Relaxed structures: NaSn2As2

In NaSn2As2, every Na atom was replaced by Sr or Ag. Each began in the structure of NaSn2As2, and the atoms and the lattice relaxed within its symmetry.

SrSn2As2 (R-3m), held on the lattice of NaSn2As2, relaxed in r2SCAN (VASP):
{"group": "R-3m", "cell": {"a": 4.027, "c": 27.652}, "sites": [["As", "6c", 0, 0, 0.4067], ["Sn", "6c", 0, 0, 0.2089], ["Sr", "3a", 0, 0, 0]]}

SrSn2As2 (R-3m), held on the lattice of NaSn2As2, relaxed in PBEsol (GPAW):
{"group": "R-3m", "cell": {"a": 3.998, "c": 27.484}, "sites": [["As", "6c", 0, 0, 0.4068], ["Sn", "6c", 0, 0, 0.2082], ["Sr", "3a", 0, 0, 0]]}
